Crystal record: CuHg2GaTeS3 (Cm)

This crystal was modelled from CuHg2GaSe4 (I-4) by rearranging the Cu and Hg atoms into a pattern of space group I-42m, then replacing Se by S, then replacing 25% of the S by Te in an ordered pattern.

r2SCAN: meta-GGA DFT (VASP), gave the structure
HSE06: hybrid DFT (VASP), at the r2SCAN geometry
PBEsol: plane-wave DFT (VASP), relaxed for itself
SevenNet-0: machine-learned potential, relaxed for itself

Computing times, on virtual CPUs of a shared Intel Xeon server
Method | k-points | One run
r2SCAN (VASP) | 7×7×7 | not given
r2SCAN (GPAW) | 7×7×7 | 6.9 min on 8 CPUs
PBEsol (VASP) | 7×7×7 | not given
TM (VASP) | 7×7×7 | not given
HSE06 (VASP) | 4×4×4 | not given
r2SCANh (VASP) | 3×3×3 | not given
SevenNet-0 | n/a | under 1 s on 1 CPU
One run is the wall time to compute the 8-atom cell from scratch, at fixed geometry with those k-points, plus any analysis of its bands, orbitals and charges, which differs between methods. Semilocal runs correct the energies, forces and stresses of r2SCANh (VASP) for a coarse k-mesh, and a single run's time leaves them out.

Spin-orbit coupling is left out of the properties listed below, though the crystal holds Hg and Te. The formation energy's elemental references include the S8 molecule.

Monoclinic, Cm (No. 8), with a = 8.191 Å, b = 7.993 Å, c = 7.188 Å, β = 124.6°
Hg 4b (0.248, 0.262, 0.983)
Ga 2a (0.770, 0, 0.506)
Te 2a (0.383, 0, 0.285)
S 4b (0.362, 0.253, 0.716), 2a (0.895, 0, 0.290)
Cu 2a (0.233, 0, 0.521)

Ga has 3 S at 2.29 to 2.34 and 1 Te at 2.62 Å; Cu has 3 S at 2.28 to 2.34 and 1 Te at 2.60 Å; Hg has 3 S at 2.56 to 2.63 and 1 Te at 2.76 Å.

Band gap (eV): r2SCAN gives 0.11, HSE06 gives 0.75, PBEsol gives 0.00
Formation energy (eV/atom): r2SCAN gives −0.371, PBEsol gives −0.306, SevenNet-0 gives −0.294
Volume per atom (Å³): r2SCAN gives 24.22, PBEsol gives 23.66, SevenNet-0 gives 25.10
Bulk modulus (GPa): SevenNet-0 gives 50

The r2SCAN gap is so narrow that the bands may be crossed or inverted.

At 0 K, SevenNet-0 finds no imaginary vibration in a supercell of 64 atoms. Its r2SCAN energy of mixing from CuHg2GaS4 and CuHg2GaTe4 in the I-42m structure is +24 meV/atom.